Relaxed structures: Nb2WAlC2

In Nb2WAlC2, one W atom in 8 (3-fold site) was replaced by Cr or Mo. All runs used one cell of 48 atoms, in which the atoms and the lattice relaxed.

Nb2WAlC2 (P3m1), relaxed in PBEsol:
{"group": "P3m1", "cell": {"a": 3.067, "c": 18.968}, "sites": [["Al", "1a", 0, 0, 0.2478], ["Al", "1a", 0, 0, 0.7492], ["C", "1b", "1/3", "2/3", 0.5649], ["C", "1b", "1/3", "2/3", 0.9333], ["C", "1c", "2/3", "1/3", 0.0732], ["C", "1c", "2/3", "1/3", 0.4323], ["Nb", "1a", 0, 0, 0.0021], ["Nb", "1b", "1/3", "2/3", 0.3671], ["Nb", "1c", "2/3", "1/3", 0.6302], ["Nb", "1c", "2/3", "1/3", 0.8676], ["W", "1a", 0, 0, 0.4985], ["W", "1b", "1/3", "2/3", 0.1338]]}

Nb2WAlC2 (P3m1), relaxed in r2SCAN+rVV10:
{"group": "P3m1", "cell": {"a": 3.077, "c": 19.043}, "sites": [["Al", "1a", 0, 0, 0.2475], ["Al", "1a", 0, 0, 0.7491], ["C", "1b", "1/3", "2/3", 0.5646], ["C", "1b", "1/3", "2/3", 0.9336], ["C", "1c", "2/3", "1/3", 0.0736], ["C", "1c", "2/3", "1/3", 0.4323], ["Nb", "1a", 0, 0, 0.0024], ["Nb", "1b", "1/3", "2/3", 0.3666], ["Nb", "1c", "2/3", "1/3", 0.6304], ["Nb", "1c", "2/3", "1/3", 0.8673], ["W", "1a", 0, 0, 0.4984], ["W", "1b", "1/3", "2/3", 0.1342]]}

Nb2WAlC2 (P3m1), relaxed in HSE06:
{"group": "P3m1", "cell": {"a": 3.067, "c": 19.001}, "sites": [["Al", "1a", 0, 0, 0.2508], ["Al", "1a", 0, 0, 0.7526], ["C", "1b", "1/3", "2/3", 0.0661], ["C", "1b", "1/3", "2/3", 0.4351], ["C", "1c", "2/3", "1/3", 0.5678], ["C", "1c", "2/3", "1/3", 0.927], ["Nb", "1a", 0, 0, 0.9977], ["Nb", "1b", "1/3", "2/3", 0.6328], ["Nb", "1c", "2/3", "1/3", 0.1322], ["Nb", "1c", "2/3", "1/3", 0.3701], ["W", "1a", 0, 0, 0.5015], ["W", "1b", "1/3", "2/3", 0.8665]]}

Cr substituting for W (3-fold site) in Nb2WAlC2 (P3m1), 1 in 8, relaxed in r2SCAN:
{"group": "P3m1", "cell": {"a": 6.157, "c": 19.014}, "sites": [["Al", "1b", "1/3", "2/3", 0.2502], ["Al", "1b", "1/3", "2/3", 0.753], ["Al", "3d", 0.3199, 0.1599, 0.7546], ["Al", "3d", 0.3346, 0.1673, 0.2506], ["C", "1a", 0, 0, 0.0652], ["C", "1a", 0, 0, 0.4327], ["C", "1c", "2/3", "1/3", 0.5665], ["C", "1c", "2/3", "1/3", 0.9242], ["C", "3d", 0.1642, 0.3285, 0.9243], ["C", "3d", 0.168, 0.336, 0.5694], ["C", "3d", 0.5001, 0.0001, 0.0651], ["C", "3d", 0.5002, 0.0004, 0.4368], ["Cr", "1a", 0, 0, 0.8729], ["Nb", "1a", 0, 0, 0.6352], ["Nb", "1b", "1/3", "2/3", 0.9963], ["Nb", "1c", "2/3", "1/3", 0.1318], ["Nb", "1c", "2/3", "1/3", 0.371], ["Nb", "3d", 0.0008, 0.5004, 0.6344], ["Nb", "3d", 0.1667, 0.3334, 0.369], ["Nb", "3d", 0.1667, 0.3334, 0.1322], ["Nb", "3d", 0.3324, 0.1662, 0.9956], ["W", "1b", "1/3", "2/3", 0.4999], ["W", "3d", 0.0058, 0.5029, 0.8651], ["W", "3d", 0.3179, 0.1589, 0.5032]]}

Cr substituting for W (3-fold site) in Nb2WAlC2 (P3m1), 1 in 8, relaxed in PBEsol:
{"group": "P3m1", "cell": {"a": 6.125, "c": 18.913}, "sites": [["Al", "1b", "1/3", "2/3", 0.2503], ["Al", "1b", "1/3", "2/3", 0.7527], ["Al", "3d", 0.3215, 0.1607, 0.7543], ["Al", "3d", 0.3341, 0.167, 0.2505], ["C", "1a", 0, 0, 0.0656], ["C", "1a", 0, 0, 0.4336], ["C", "1c", "2/3", "1/3", 0.5671], ["C", "1c", "2/3", "1/3", 0.9249], ["C", "3d", 0.164, 0.328, 0.9246], ["C", "3d", 0.1675, 0.3349, 0.5692], ["C", "3d", 0.5, 0, 0.0654], ["C", "3d", 0.5002, 0.0004, 0.436], ["Cr", "1a", 0, 0, 0.8726], ["Nb", "1a", 0, 0, 0.6342], ["Nb", "1b", "1/3", "2/3", 0.9964], ["Nb", "1c", "2/3", "1/3", 0.1317], ["Nb", "1c", "2/3", "1/3", 0.3705], ["Nb", "3d", 0.0004, 0.5002, 0.6341], ["Nb", "3d", 0.1666, 0.3332, 0.3696], ["Nb", "3d", 0.1667, 0.3335, 0.132], ["Nb", "3d", 0.3323, 0.1662, 0.996], ["W", "1b", "1/3", "2/3", 0.5012], ["W", "3d", 0.0049, 0.5025, 0.8655], ["W", "3d", 0.3247, 0.1623, 0.5025]]}

Cr substituting for W (3-fold site) in Nb2WAlC2 (P3m1), 1 in 8, relaxed in r2SCAN+rVV10:
{"group": "P3m1", "cell": {"a": 6.146, "c": 18.983}, "sites": [["Al", "1b", "1/3", "2/3", 0.2502], ["Al", "1b", "1/3", "2/3", 0.7529], ["Al", "3d", 0.3197, 0.1598, 0.7546], ["Al", "3d", 0.3348, 0.1674, 0.2506], ["C", "1a", 0, 0, 0.0653], ["C", "1a", 0, 0, 0.4326], ["C", "1c", "2/3", "1/3", 0.5665], ["C", "1c", "2/3", "1/3", 0.9243], ["C", "3d", 0.1642, 0.3284, 0.9242], ["C", "3d", 0.1681, 0.3363, 0.5695], ["C", "3d", 0.5, 0, 0.0651], ["C", "3d", 0.5003, 0.0006, 0.4367], ["Cr", "1a", 0, 0, 0.8727], ["Nb", "1a", 0, 0, 0.6353], ["Nb", "1b", "1/3", "2/3", 0.9961], ["Nb", "1c", "2/3", "1/3", 0.1319], ["Nb", "1c", "2/3", "1/3", 0.3709], ["Nb", "3d", 0.0005, 0.5003, 0.6346], ["Nb", "3d", 0.1667, 0.3334, 0.1323], ["Nb", "3d", 0.1668, 0.3336, 0.369], ["Nb", "3d", 0.3322, 0.1661, 0.9956], ["W", "1b", "1/3", "2/3", 0.4999], ["W", "3d", 0.0054, 0.5027, 0.865], ["W", "3d", 0.3182, 0.1591, 0.5032]]}

Cr substituting for W (3-fold site) in Nb2WAlC2 (P3m1), 1 in 8, relaxed in HSE06:
{"group": "P3m1", "cell": {"a": 6.127, "c": 18.947}, "sites": [["Al", "1b", "1/3", "2/3", 0.2502], ["Al", "1b", "1/3", "2/3", 0.7528], ["Al", "3d", 0.3173, 0.1587, 0.7546], ["Al", "3d", 0.3341, 0.1671, 0.2505], ["C", "1a", 0, 0, 0.0651], ["C", "1a", 0, 0, 0.4327], ["C", "1c", "2/3", "1/3", 0.5665], ["C", "1c", "2/3", "1/3", 0.9247], ["C", "3d", 0.1643, 0.3287, 0.9249], ["C", "3d", 0.1683, 0.3366, 0.5692], ["C", "3d", 0.5001, 0.0002, 0.065], ["C", "3d", 0.5003, 0.0006, 0.4366], ["Cr", "1a", 0, 0, 0.876], ["Nb", "1a", 0, 0, 0.6346], ["Nb", "1b", "1/3", "2/3", 0.9959], ["Nb", "1c", "2/3", "1/3", 0.1317], ["Nb", "1c", "2/3", "1/3", 0.3711], ["Nb", "3d", 0.001, 0.5005, 0.6335], ["Nb", "3d", 0.1666, 0.3332, 0.3693], ["Nb", "3d", 0.1667, 0.3333, 0.1319], ["Nb", "3d", 0.3326, 0.1663, 0.9957], ["W", "1b", "1/3", "2/3", 0.4995], ["W", "3d", 0.0065, 0.5033, 0.8654], ["W", "3d", 0.3179, 0.1589, 0.5032]]}

Mo substituting for W (3-fold site) in Nb2WAlC2 (P3m1), 1 in 8, relaxed in r2SCAN:
{"group": "P3m1", "cell": {"a": 6.167, "c": 19.065}, "sites": [["Al", "1b", "1/3", "2/3", 0.2504], ["Al", "1b", "1/3", "2/3", 0.7523], ["Al", "3d", 0.3348, 0.1674, 0.251], ["Al", "3d", 0.3351, 0.1676, 0.7528], ["C", "1a", 0, 0, 0.066], ["C", "1a", 0, 0, 0.4319], ["C", "1c", "2/3", "1/3", 0.5654], ["C", "1c", "2/3", "1/3", 0.9257], ["C", "3d", 0.1673, 0.3346, 0.5688], ["C", "3d", 0.168, 0.336, 0.9265], ["C", "3d", 0.5001, 0.0002, 0.4365], ["C", "3d", 0.5003, 0.0007, 0.0663], ["Mo", "1a", 0, 0, 0.8654], ["Nb", "1a", 0, 0, 0.6351], ["Nb", "1b", "1/3", "2/3", 0.9994], ["Nb", "1c", "2/3", "1/3", 0.1323], ["Nb", "1c", "2/3", "1/3", 0.371], ["Nb", "3d", 0.0008, 0.5004, 0.6331], ["Nb", "3d", 0.1666, 0.3331, 0.1326], ["Nb", "3d", 0.1668, 0.3336, 0.3689], ["Nb", "3d", 0.3327, 0.1663, 0.9968], ["W", "1b", "1/3", "2/3", 0.4994], ["W", "3d", 0.0021, 0.501, 0.8662], ["W", "3d", 0.3167, 0.1583, 0.5025]]}

Mo substituting for W (3-fold site) in Nb2WAlC2 (P3m1), 1 in 8, relaxed in r2SCAN+rVV10:
{"group": "P3m1", "cell": {"a": 6.155, "c": 19.037}, "sites": [["Al", "1b", "1/3", "2/3", 0.2504], ["Al", "1b", "1/3", "2/3", 0.7523], ["Al", "3d", 0.3347, 0.1674, 0.7527], ["Al", "3d", 0.3348, 0.1674, 0.251], ["C", "1a", 0, 0, 0.066], ["C", "1a", 0, 0, 0.432], ["C", "1c", "2/3", "1/3", 0.5655], ["C", "1c", "2/3", "1/3", 0.9258], ["C", "3d", 0.1674, 0.3349, 0.5687], ["C", "3d", 0.168, 0.336, 0.9265], ["C", "3d", 0.5002, 0.0004, 0.4364], ["C", "3d", 0.5003, 0.0006, 0.0663], ["Mo", "1a", 0, 0, 0.8654], ["Nb", "1a", 0, 0, 0.6351], ["Nb", "1b", "1/3", "2/3", 0.9993], ["Nb", "1c", "2/3", "1/3", 0.1324], ["Nb", "1c", "2/3", "1/3", 0.3709], ["Nb", "3d", 0.0006, 0.5003, 0.6332], ["Nb", "3d", 0.1666, 0.3331, 0.1327], ["Nb", "3d", 0.1668, 0.3337, 0.3689], ["Nb", "3d", 0.3327, 0.1663, 0.9968], ["W", "1b", "1/3", "2/3", 0.4995], ["W", "3d", 0.002, 0.501, 0.866], ["W", "3d", 0.3172, 0.1586, 0.5025]]}

Mo substituting for W (3-fold site) in Nb2WAlC2 (P3m1), 1 in 8, relaxed in HSE06:
{"group": "P3m1", "cell": {"a": 6.137, "c": 18.987}, "sites": [["Al", "1b", "1/3", "2/3", 0.2504], ["Al", "1b", "1/3", "2/3", 0.7523], ["Al", "3d", 0.3335, 0.1667, 0.7528], ["Al", "3d", 0.334, 0.167, 0.2509], ["C", "1a", 0, 0, 0.0657], ["C", "1a", 0, 0, 0.4319], ["C", "1c", "2/3", "1/3", 0.5654], ["C", "1c", "2/3", "1/3", 0.9262], ["C", "3d", 0.1675, 0.335, 0.5687], ["C", "3d", 0.1679, 0.3359, 0.927], ["C", "3d", 0.5003, 0.0006, 0.4363], ["C", "3d", 0.5004, 0.0007, 0.0661], ["Mo", "1a", 0, 0, 0.8665], ["Nb", "1a", 0, 0, 0.6344], ["Nb", "1b", "1/3", "2/3", 0.9992], ["Nb", "1c", "2/3", "1/3", 0.1321], ["Nb", "1c", "2/3", "1/3", 0.3711], ["Nb", "3d", 0.0007, 0.5004, 0.6325], ["Nb", "3d", 0.1666, 0.3331, 0.1322], ["Nb", "3d", 0.1668, 0.3336, 0.3694], ["Nb", "3d", 0.3327, 0.1664, 0.9968], ["W", "1b", "1/3", "2/3", 0.4996], ["W", "3d", 0.0021, 0.5011, 0.8666], ["W", "3d", 0.3171, 0.1586, 0.5024]]}
